Relaxed structures: GeSiN2O

In GeSiN2O, a fraction x of the Si atoms was replaced by Ti. Every composition used one cell of 10 atoms with 2 of these sites, and the atoms and the lattice relaxed.

GeTiN2O (P21), relaxed in PBEsol (VASP):
{"group": "P2_1", "cell": {"a": 5.741, "b": 5.223, "c": 5.773, "beta": 117.42}, "sites": [["Ge", "2a", 0.3367, 0.2703, 0.9703], ["N", "2a", 0.1046, 0.116, 0.665], ["N", "2a", 0.3423, 0.6127, 0.9008], ["O", "2a", 0.2164, 0.2225, 0.1999], ["Ti", "2a", 0.0141, 0.7712, 0.6738]]}
